Computed properties of CaSiP2 (I-42d)

This crystal was derived from MgSiP2 (I-42d) by replacing Mg by Ca.

We optimised the atoms and lattice with plane-wave r2SCAN in our DFT code, keeping the symmetry. We then ran the hybrid HSE06 (Quantum ESPRESSO) on the result. For comparison we relaxed it with PBEsol (our DFT code) and the machine-learned potential PET-OMat-S.

Computing times, on virtual CPUs of a shared AMD EPYC server
Method | k-points | One run
r2SCAN (our DFT code) | 6×6×6 | 35 s on 1 CPU
PBEsol (our DFT code) | 6×6×6 | 31 s on 1 CPU
r2SCAN (our DFT code, second run) | 6×6×6 | 19 s on 1 CPU
TASK (GPAW) | 6×6×6 | not given
HSE06 (Quantum ESPRESSO) | 3×3×3 | not given
PET-OMat-S | n/a | under 1 s on 1 CPU
One run is the wall time to compute the 8-atom cell from scratch, at fixed geometry with those k-points, plus any analysis of its bands, orbitals and charges, which differs between methods.

The cell's proportions changed by 51% as it relaxed. A machine-learned potential finds that this structure, once disturbed, distorts and gains at least 11 meV per atom. The formation energy's elemental references include orthorhombic P.

Property | Method and value
Band gap (eV) | r2SCAN gives 1.64, HSE06 gives 2.08, PBEsol gives 1.10
Formation energy (eV/atom) | r2SCAN gives −0.797, PBEsol gives −0.694, PET-OMat-S gives −0.677
Volume per atom (Å³) | r2SCAN gives 21.65, PBEsol gives 20.93, PET-OMat-S gives 21.85
Mean static permittivity | r2SCAN gives 20.4
Harmonic-mean electron mass (m_e) | r2SCAN gives 0.527, PBEsol gives 0.529
Harmonic-mean hole mass (m_e) | r2SCAN gives 0.42, PBEsol gives 0.38
Long-wavelength refractive index | r2SCAN gives 2.94

In r2SCAN the gap is indirect; the valence edge is mainly P p.

At 0 K, r2SCAN finds no imaginary vibration at the zone centre, though PBEsol finds it unstable against strain.

The crystal is tetragonal, I-42d (No. 122), with a = 6.594 Å, c = 7.967 Å. Its sites are Ca 4a (0, 0, 0); Si 4b (0, 0, 1/2); P 8d (1/4, 0.172, 0.375). Ca has 4 P at 2.89 Å; Si has 4 P at 2.24 Å.